Relaxed structures: Mg2CdZn3O6

Biaxial strain was applied to Mg2CdZn3O6 in the (11-20) plane. Positive strain is tensile. The atoms and the rest of the lattice relaxed, so that the only stress is the imposed one.

Mg2CdZn3O6 (P3m1), -1% biaxial strain in the (11-20) plane, relaxed in PBE (VASP):
{"group": "Cm", "cell": {"a": 5.306, "b": 3.12, "c": 15.112, "beta": 90.0}, "sites": [["Cd", "2a", 0.0002, 0, 0.3344], ["Mg", "2a", 0.33, 0, 0.5112], ["Mg", "2a", 0.3349, 0, 0.9944], ["O", "2a", 0.0015, 0, 0.0718], ["O", "2a", 0.1637, 0.5, 0.4354], ["O", "2a", 0.1683, 0.5, 0.9169], ["O", "2a", 0.3322, 0, 0.7529], ["O", "2a", 0.3374, 0, 0.2339], ["O", "2a", 0.4966, 0.5, 0.5889], ["Zn", "2a", 0.1653, 0.5, 0.6714], ["Zn", "2a", 0.1708, 0.5, 0.1546], ["Zn", "2a", 0.4991, 0.5, 0.8343]]}

Mg2CdZn3O6 (P3m1), +1% biaxial strain in the (11-20) plane, relaxed in PBE (VASP):
{"group": "Cm", "cell": {"a": 5.413, "b": 3.07, "c": 15.417, "beta": 90.0}, "sites": [["Cd", "2a", 0.0005, 0, 0.6656], ["Mg", "2a", 0.163, 0.5, 0.489], ["Mg", "2a", 0.1683, 0.5, 0.0055], ["O", "2a", 0.0014, 0, 0.9281], ["O", "2a", 0.1653, 0.5, 0.2472], ["O", "2a", 0.1717, 0.5, 0.7658], ["O", "2a", 0.3299, 0, 0.5649], ["O", "2a", 0.3351, 0, 0.083], ["O", "2a", 0.4961, 0.5, 0.4113], ["Zn", "2a", 0.3318, 0, 0.3287], ["Zn", "2a", 0.3383, 0, 0.8451], ["Zn", "2a", 0.4987, 0.5, 0.1657]]}

Mg2CdZn3O6 (P3m1), +2% biaxial strain in the (11-20) plane, relaxed in PBE (VASP):
{"group": "Cm", "cell": {"a": 5.466, "b": 3.048, "c": 15.57, "beta": 90.0}, "sites": [["Cd", "2a", 0.001, 0, 0.6656], ["Mg", "2a", 0.1594, 0.5, 0.4891], ["Mg", "2a", 0.1697, 0.5, 0.0054], ["O", "2a", 0.0022, 0, 0.9281], ["O", "2a", 0.1642, 0.5, 0.2472], ["O", "2a", 0.1768, 0.5, 0.7657], ["O", "2a", 0.3263, 0, 0.5651], ["O", "2a", 0.3368, 0, 0.083], ["O", "2a", 0.4921, 0.5, 0.4115], ["Zn", "2a", 0.3312, 0, 0.3287], ["Zn", "2a", 0.3431, 0, 0.845], ["Zn", "2a", 0.4973, 0.5, 0.1657]]}

Mg2CdZn3O6 (P3m1), +2% biaxial strain in the (11-20) plane, other dimensions held, relaxed in PBE (VASP):
{"group": "Cm", "cell": {"a": 5.466, "b": 3.094, "c": 15.57, "beta": 90.0}, "sites": [["Cd", "2a", 0.0007, 0, 0.6657], ["Mg", "2a", 0.1622, 0.5, 0.4892], ["Mg", "2a", 0.1684, 0.5, 0.0054], ["O", "2a", 0.0012, 0, 0.9279], ["O", "2a", 0.1652, 0.5, 0.2472], ["O", "2a", 0.1732, 0.5, 0.7656], ["O", "2a", 0.329, 0, 0.5653], ["O", "2a", 0.3354, 0, 0.0831], ["O", "2a", 0.4951, 0.5, 0.4114], ["Zn", "2a", 0.3319, 0, 0.3287], ["Zn", "2a", 0.3395, 0, 0.8448], ["Zn", "2a", 0.4983, 0.5, 0.1657]]}
